Monoclinic P2S3 from first principles

The starting structure is that of As2Se3 (C2/m), with As replaced by P and Se replaced by S.

The geometry is from PBE+D3(BJ) (VASP, 450 eV cutoff) under symmetry constraints.

Computing times, on virtual CPUs of a shared server
Method | k-points | One run
PBE+D3(BJ) (VASP) | 7×7×3 | not given
r2SCAN+D3(BJ) (GPAW) | 7×7×3 | 15 min on 2 CPUs
One run is the wall time to compute the 10-atom cell from scratch, at fixed geometry with those k-points, plus any analysis of its bands, orbitals and charges, which differs between methods.

A machine-learned potential finds that this structure, once disturbed, distorts and gains at least 48 meV per atom. The formation energy's elemental references include orthorhombic P and the S8 molecule.

The crystal is monoclinic (C2/m). Its primitive cell in extended XYZ format, in Å:
10
Lattice="0 -3.3725 0 -6.3053 1.6862 -0.0515 0.4635 0 -8.7713" pbc="T T T"
P -1.143 -1.686 -3.68
P -4.699 0 -5.142
P -2.535 0 -1.215
P -3.307 -1.686 -7.607
S -0.248 0 -2.513
S -5.594 -1.686 -6.31
S -3.132 -1.686 -2.895
S -2.709 0 -5.928
S -4.556 0 -0.323
S -1.286 -1.686 -8.5

Property | PBE+D3(BJ)
Formation energy (eV/atom) | −0.137
Volume per atom (Å³) | 18.66
Bulk modulus (GPa) | 28
Highest TO phonon at Γ (cm⁻¹) | 448

It has no band gap in PBE+D3(BJ). The machine-learned potential MACE-MPA-0+D3(BJ) has no result, as it relaxes the parent to another structure.

At 0 K, PBE+D3(BJ) finds no imaginary vibration at the zone centre.